Relaxed structures: FeNbO4

In FeNbO4, every Fe atom was replaced by Ni, Ga or Ru. Each began in the structure of FeNbO4, and the atoms and the lattice relaxed within its symmetry.

FeNbO4 (Cmmm), spin-polarized, relaxed in PBEsol:
{"group": "Cmmm", "cell": {"a": 6.501, "b": 6.639, "c": 3.037}, "sites": [["Fe", "2a", 0, 0, 0], ["Nb", "2c", 0, 0.5, 0.5], ["O", "4h", 0.1979, 0, 0.5], ["O", "4i", 0, 0.3045, 0]]}

GaNbO4 (Cmmm), relaxed in PBEsol:
{"group": "Cmmm", "cell": {"a": 6.48, "b": 6.69, "c": 3.013}, "sites": [["Ga", "2a", 0, 0, 0], ["Nb", "2c", 0, 0.5, 0.5], ["O", "4h", 0.196, 0, 0.5], ["O", "4i", 0, 0.3067, 0]]}

NiNbO4 (Immm), held on the lattice of FeNbO4, spin-polarized, relaxed in PBEsol:
{"group": "Immm", "cell": {"a": 6.074, "b": 6.501, "c": 6.638}, "sites": [["Nb", "4f", 0.25, 0.5, 0], ["Ni", "2a", 0, 0, 0], ["Ni", "2b", 0, 0.5, 0.5], ["O", "4i", 0, 0, 0.3046], ["O", "4j", 0, 0.5, 0.1954], ["O", "8n", 0.2499, 0.1898, 0]]}
